Relaxed structures: CuBC4N4

In CuBC4N4, one N atom in 16 was replaced by P, As or Se. All runs used one cell of 40 atoms, in which the atoms and the lattice relaxed.

CuBC4N4 (P-43m), relaxed in r2SCAN0:
{"group": "P-43m", "cell": {"a": 5.409}, "sites": [["B", "1b", 0.5, 0.5, 0.5], ["C", "4e", 0.3313, 0.3313, 0.6687], ["Cu", "1a", 0, 0, 0], ["N", "4e", 0.2095, 0.2095, 0.7905]]}

P substituting for N in CuBC4N4 (P-43m), 1 in 16, relaxed in r2SCAN:
{"group": "R3m", "cell": {"a": 15.252, "c": 9.553}, "sites": [["B", "3a", 0, 0, 0.9753], ["B", "9b", 0.004, 0.502, 0.0062], ["C", "3a", 0, 0, 0.1392], ["C", "9b", 0.0033, 0.5017, 0.1722], ["C", "9b", 0.0567, 0.1134, 0.9209], ["C", "9b", 0.2219, 0.4438, 0.2894], ["C", "18c", 0.0525, 0.2745, 0.2806], ["Cu", "3a", 0, 0, 0.5285], ["Cu", "9b", 0.1689, 0.3378, 0.8283], ["N", "9b", 0.0987, 0.1973, 0.8878], ["N", "9b", 0.1391, 0.0695, 0.5899], ["N", "9b", 0.1674, 0.3349, 0.626], ["N", "18c", 0.0988, 0.4038, 0.9018], ["P", "3a", 0, 0, 0.3]]}

P substituting for N in CuBC4N4 (P-43m), 1 in 16, relaxed in PBEsol:
{"group": "R3m", "cell": {"a": 15.21, "c": 9.518}, "sites": [["B", "3a", 0, 0, 0.9754], ["B", "9b", 0.0045, 0.5023, 0.0058], ["C", "3a", 0, 0, 0.14], ["C", "9b", 0.0037, 0.5019, 0.1721], ["C", "9b", 0.0568, 0.1136, 0.9213], ["C", "9b", 0.2217, 0.4434, 0.2892], ["C", "18c", 0.0522, 0.2739, 0.2801], ["Cu", "3a", 0, 0, 0.5329], ["Cu", "9b", 0.1686, 0.3373, 0.8282], ["N", "9b", 0.0991, 0.1982, 0.8879], ["N", "9b", 0.1386, 0.0693, 0.5897], ["N", "9b", 0.1673, 0.3345, 0.6272], ["N", "18c", 0.0996, 0.4035, 0.9008], ["P", "3a", 0, 0, 0.3023]]}

P substituting for N in CuBC4N4 (P-43m), 1 in 16, relaxed in r2SCAN+D3(BJ)-ATM:
{"group": "R3m", "cell": {"a": 15.209, "c": 9.535}, "sites": [["B", "3a", 0, 0, 0.9745], ["B", "9b", 0.0038, 0.5019, 0.0066], ["C", "3a", 0, 0, 0.1385], ["C", "9b", 0.0029, 0.5015, 0.1726], ["C", "9b", 0.0568, 0.1135, 0.9202], ["C", "9b", 0.222, 0.444, 0.2894], ["C", "18c", 0.0525, 0.2746, 0.2812], ["Cu", "3a", 0, 0, 0.5273], ["Cu", "9b", 0.169, 0.3381, 0.8284], ["N", "9b", 0.0988, 0.1977, 0.8872], ["N", "9b", 0.1388, 0.0694, 0.5893], ["N", "9b", 0.1678, 0.3355, 0.6266], ["N", "18c", 0.0989, 0.4037, 0.9021], ["P", "3a", 0, 0, 0.2995]]}

P substituting for N in CuBC4N4 (P-43m), 1 in 16, relaxed in HSE06:
{"group": "R3m", "cell": {"a": 15.398, "c": 9.639}, "sites": [["B", "3a", 0, 0, 0.9761], ["B", "9b", 0.0034, 0.5017, 0.006], ["C", "3a", 0, 0, 0.1387], ["C", "9b", 0.0027, 0.5013, 0.1705], ["C", "9b", 0.0562, 0.1124, 0.922], ["C", "9b", 0.2216, 0.4431, 0.2887], ["C", "18c", 0.0536, 0.2752, 0.2813], ["Cu", "3a", 0, 0, 0.5297], ["Cu", "9b", 0.1686, 0.3373, 0.8289], ["N", "9b", 0.0975, 0.1949, 0.8884], ["N", "9b", 0.1412, 0.0706, 0.5884], ["N", "9b", 0.1673, 0.3346, 0.6228], ["N", "18c", 0.0978, 0.4048, 0.9039], ["P", "3a", 0, 0, 0.2974]]}

P substituting for N in CuBC4N4 (P-43m), 1 in 16, relaxed in r2SCAN0:
{"group": "R3m", "cell": {"a": 15.312, "c": 9.598}, "sites": [["B", "3a", 0, 0, 0.9751], ["B", "9b", 0.0031, 0.5016, 0.0066], ["C", "3a", 0, 0, 0.138], ["C", "9b", 0.0022, 0.5011, 0.1715], ["C", "9b", 0.0564, 0.1128, 0.9207], ["C", "9b", 0.2219, 0.4437, 0.2889], ["C", "18c", 0.0534, 0.2753, 0.2819], ["Cu", "3a", 0, 0, 0.5265], ["Cu", "9b", 0.1689, 0.3379, 0.8289], ["N", "9b", 0.0977, 0.1954, 0.8872], ["N", "9b", 0.1406, 0.0703, 0.5883], ["N", "9b", 0.1677, 0.3355, 0.6236], ["N", "18c", 0.0978, 0.4046, 0.9043], ["P", "3a", 0, 0, 0.2968]]}

As substituting for N in CuBC4N4 (P-43m), 1 in 16, relaxed in r2SCAN:
{"group": "R3m", "cell": {"a": 15.285, "c": 9.596}, "sites": [["As", "3a", 0, 0, 0.3022], ["B", "3a", 0, 0, 0.9677], ["B", "9b", 0.006, 0.503, 0.0066], ["C", "3a", 0, 0, 0.1311], ["C", "9b", 0.0052, 0.5026, 0.172], ["C", "9b", 0.0567, 0.1135, 0.9149], ["C", "9b", 0.2209, 0.4419, 0.292], ["C", "18c", 0.0519, 0.2731, 0.2806], ["Cu", "3a", 0, 0, 0.5548], ["Cu", "9b", 0.1691, 0.3383, 0.8268], ["N", "9b", 0.0988, 0.1977, 0.8845], ["N", "9b", 0.1405, 0.0702, 0.5959], ["N", "9b", 0.1672, 0.3344, 0.6252], ["N", "18c", 0.0994, 0.4042, 0.9011]]}

As substituting for N in CuBC4N4 (P-43m), 1 in 16, relaxed in PBEsol:
{"group": "R3m", "cell": {"a": 15.235, "c": 9.564}, "sites": [["As", "3a", 0, 0, 0.3039], ["B", "3a", 0, 0, 0.9676], ["B", "9b", 0.0063, 0.5031, 0.0066], ["C", "3a", 0, 0, 0.1315], ["C", "9b", 0.0053, 0.5026, 0.1722], ["C", "9b", 0.0568, 0.1136, 0.9151], ["C", "9b", 0.2209, 0.4418, 0.292], ["C", "18c", 0.0516, 0.2727, 0.2804], ["Cu", "3a", 0, 0, 0.555], ["Cu", "9b", 0.169, 0.338, 0.8268], ["N", "9b", 0.0994, 0.1987, 0.8845], ["N", "9b", 0.1397, 0.0698, 0.5958], ["N", "9b", 0.1672, 0.3344, 0.6266], ["N", "18c", 0.1001, 0.404, 0.9002]]}

As substituting for N in CuBC4N4 (P-43m), 1 in 16, relaxed in r2SCAN+D3(BJ)-ATM:
{"group": "R3m", "cell": {"a": 15.248, "c": 9.57}, "sites": [["As", "3a", 0, 0, 0.3026], ["B", "3a", 0, 0, 0.9677], ["B", "9b", 0.0061, 0.503, 0.0067], ["C", "3a", 0, 0, 0.1313], ["C", "9b", 0.0052, 0.5026, 0.1721], ["C", "9b", 0.0568, 0.1135, 0.9148], ["C", "9b", 0.2209, 0.4419, 0.2918], ["C", "18c", 0.0518, 0.2731, 0.2807], ["Cu", "3a", 0, 0, 0.554], ["Cu", "9b", 0.1691, 0.3383, 0.8268], ["N", "9b", 0.099, 0.1979, 0.8845], ["N", "9b", 0.1403, 0.0702, 0.5957], ["N", "9b", 0.1673, 0.3345, 0.6256], ["N", "18c", 0.0995, 0.404, 0.901]]}

As substituting for N in CuBC4N4 (P-43m), 1 in 16, relaxed in HSE06:
{"group": "R3m", "cell": {"a": 15.426, "c": 9.693}, "sites": [["As", "3a", 0, 0, 0.2991], ["B", "3a", 0, 0, 0.9687], ["B", "9b", 0.0054, 0.5027, 0.0066], ["C", "3a", 0, 0, 0.1304], ["C", "9b", 0.0046, 0.5023, 0.1704], ["C", "9b", 0.0562, 0.1125, 0.9161], ["C", "9b", 0.2207, 0.4413, 0.2915], ["C", "18c", 0.053, 0.2739, 0.2814], ["Cu", "3a", 0, 0, 0.5553], ["Cu", "9b", 0.1689, 0.3379, 0.8272], ["N", "9b", 0.0977, 0.1953, 0.8849], ["N", "9b", 0.1424, 0.0712, 0.5946], ["N", "9b", 0.167, 0.334, 0.6219], ["N", "18c", 0.0984, 0.4053, 0.9031]]}

As substituting for N in CuBC4N4 (P-43m), 1 in 16, relaxed in r2SCAN0:
{"group": "R3m", "cell": {"a": 15.35, "c": 9.64}, "sites": [["As", "3a", 0, 0, 0.2995], ["B", "3a", 0, 0, 0.9684], ["B", "9b", 0.0055, 0.5027, 0.0067], ["C", "3a", 0, 0, 0.1307], ["C", "9b", 0.0047, 0.5023, 0.171], ["C", "9b", 0.0564, 0.1127, 0.9153], ["C", "9b", 0.2208, 0.4416, 0.2916], ["C", "18c", 0.0527, 0.2738, 0.2814], ["Cu", "3a", 0, 0, 0.5548], ["Cu", "9b", 0.169, 0.3381, 0.8271], ["N", "9b", 0.0978, 0.1956, 0.8841], ["N", "9b", 0.1421, 0.0711, 0.595], ["N", "9b", 0.1671, 0.3342, 0.6225], ["N", "18c", 0.0984, 0.405, 0.9031]]}

Se substituting for N in CuBC4N4 (P-43m), 1 in 16, spin-polarized, relaxed in r2SCAN:
{"group": "R3m", "cell": {"a": 15.28, "c": 9.629}, "sites": [["B", "3a", 0, 0, 0.9738], ["B", "9b", 0.0101, 0.505, 0.0031], ["C", "3a", 0, 0, 0.1352], ["C", "9b", 0.0124, 0.5062, 0.168], ["C", "9b", 0.0568, 0.1135, 0.9198], ["C", "9b", 0.2197, 0.4394, 0.296], ["C", "18c", 0.0507, 0.2708, 0.2747], ["Cu", "3a", 0, 0, 0.5969], ["Cu", "9b", 0.1679, 0.3358, 0.8212], ["N", "9b", 0.0063, 0.5031, 0.2875], ["N", "9b", 0.0988, 0.1976, 0.8882], ["N", "9b", 0.1415, 0.0707, 0.6087], ["N", "18c", 0.1, 0.4043, 0.8931], ["Se", "3a", 0, 0, 0.31]]}

Se substituting for N in CuBC4N4 (P-43m), 1 in 16, spin-polarized, relaxed in PBEsol:
{"group": "R3m", "cell": {"a": 15.246, "c": 9.587}, "sites": [["B", "3a", 0, 0, 0.9696], ["B", "9b", 0.0093, 0.5046, 0.0043], ["C", "3a", 0, 0, 0.1317], ["C", "9b", 0.0099, 0.5049, 0.1696], ["C", "9b", 0.0568, 0.1137, 0.9164], ["C", "9b", 0.2199, 0.4398, 0.2948], ["C", "18c", 0.0507, 0.2708, 0.2767], ["Cu", "3a", 0, 0, 0.5907], ["Cu", "9b", 0.1683, 0.3367, 0.8232], ["N", "9b", 0.0033, 0.5017, 0.2904], ["N", "9b", 0.0994, 0.1988, 0.8859], ["N", "9b", 0.1406, 0.0703, 0.6051], ["N", "18c", 0.1009, 0.4044, 0.8952], ["Se", "3a", 0, 0, 0.3075]]}

Se substituting for N in CuBC4N4 (P-43m), 1 in 16, spin-polarized, relaxed in r2SCAN+D3(BJ)-ATM:
{"group": "R3m", "cell": {"a": 15.232, "c": 9.595}, "sites": [["B", "3a", 0, 0, 0.9802], ["B", "9b", 0.0115, 0.5058, 0.0009], ["C", "3a", 0, 0, 0.142], ["C", "9b", 0.0161, 0.508, 0.1659], ["C", "9b", 0.0567, 0.1135, 0.9255], ["C", "9b", 0.2194, 0.4388, 0.2973], ["C", "18c", 0.0502, 0.2703, 0.2711], ["Cu", "3a", 0, 0, 0.6026], ["Cu", "9b", 0.1669, 0.3338, 0.819], ["N", "9b", 0.0108, 0.5054, 0.2858], ["N", "9b", 0.0987, 0.1974, 0.8921], ["N", "9b", 0.1416, 0.0708, 0.6129], ["N", "18c", 0.0997, 0.4036, 0.8888], ["Se", "3a", 0, 0, 0.3173]]}

Se substituting for N in CuBC4N4 (P-43m), 1 in 16, spin-polarized, relaxed in r2SCAN0:
{"group": "R3m", "cell": {"a": 15.337, "c": 9.681}, "sites": [["B", "3a", 0, 0, 0.9761], ["B", "9b", 0.01, 0.505, 0.0028], ["C", "3a", 0, 0, 0.1364], ["C", "9b", 0.0127, 0.5064, 0.1665], ["C", "9b", 0.0564, 0.1128, 0.9218], ["C", "9b", 0.2195, 0.439, 0.2961], ["C", "18c", 0.0514, 0.2713, 0.2747], ["Cu", "3a", 0, 0, 0.5982], ["Cu", "9b", 0.1676, 0.3352, 0.8207], ["N", "9b", 0.0077, 0.5038, 0.2842], ["N", "9b", 0.0977, 0.1953, 0.8885], ["N", "9b", 0.1432, 0.0716, 0.6088], ["N", "18c", 0.0989, 0.4049, 0.894], ["Se", "3a", 0, 0, 0.309]]}
